Relaxed structures: LiMgAuSn

In LiMgAuSn, every Au atom was replaced by Ag or Pt. Each began in the structure of LiMgAuSn, and the atoms and the lattice relaxed within its symmetry.

LiMgAuSn (F-43m), unstable to distortion according to a learned potential, relaxed in PBEsol (VASP):
{"group": "F-43m", "cell": {"a": 6.6}, "sites": [["Au", "4d", 0.25, 0.25, 0.75], ["Li", "4c", 0.25, 0.25, 0.25], ["Mg", "4b", 0, 0, 0.5], ["Sn", "4a", 0, 0, 0]]}

LiMgAuSn (F-43m), unstable to distortion according to a learned potential, relaxed in WC (Quantum ESPRESSO):
{"group": "F-43m", "cell": {"a": 6.632}, "sites": [["Au", "4d", 0.25, 0.25, 0.75], ["Li", "4c", 0.25, 0.25, 0.25], ["Mg", "4b", 0, 0, 0.5], ["Sn", "4a", 0, 0, 0]]}

LiMgAuSn (F-43m), unstable to distortion according to a learned potential, relaxed in optB88-vdW (SIESTA):
{"group": "F-43m", "cell": {"a": 6.718}, "sites": [["Au", "4d", 0.25, 0.25, 0.75], ["Li", "4c", 0.25, 0.25, 0.25], ["Mg", "4b", 0, 0, 0.5], ["Sn", "4a", 0, 0, 0]]}

LiMgAgSn (F-43m), unstable to distortion according to a learned potential, relaxed in WC (Quantum ESPRESSO):
{"group": "F-43m", "cell": {"a": 6.669}, "sites": [["Ag", "4d", 0.25, 0.25, 0.75], ["Li", "4c", 0.25, 0.25, 0.25], ["Mg", "4b", 0, 0, 0.5], ["Sn", "4a", 0, 0, 0]]}

LiMgAgSn (F-43m), unstable to distortion according to a learned potential, relaxed in r2SCAN (GPAW):
{"group": "F-43m", "cell": {"a": 6.689}, "sites": [["Ag", "4d", 0.25, 0.25, 0.75], ["Li", "4c", 0.25, 0.25, 0.25], ["Mg", "4b", 0, 0, 0.5], ["Sn", "4a", 0, 0, 0]]}

LiMgAgSn (F-43m), unstable to distortion according to a learned potential, relaxed in optB88-vdW (SIESTA):
{"group": "F-43m", "cell": {"a": 6.758}, "sites": [["Ag", "4d", 0.25, 0.25, 0.75], ["Li", "4c", 0.25, 0.25, 0.25], ["Mg", "4b", 0, 0, 0.5], ["Sn", "4a", 0, 0, 0]]}

LiMgPtSn (F-43m), relaxed in WC (Quantum ESPRESSO):
{"group": "F-43m", "cell": {"a": 6.443}, "sites": [["Li", "4c", 0.25, 0.25, 0.25], ["Mg", "4b", 0, 0, 0.5], ["Pt", "4d", 0.25, 0.25, 0.75], ["Sn", "4a", 0, 0, 0]]}

LiMgPtSn (F-43m), relaxed in optB88-vdW (SIESTA):
{"group": "F-43m", "cell": {"a": 6.523}, "sites": [["Li", "4c", 0.25, 0.25, 0.25], ["Mg", "4b", 0, 0, 0.5], ["Pt", "4d", 0.25, 0.25, 0.75], ["Sn", "4a", 0, 0, 0]]}
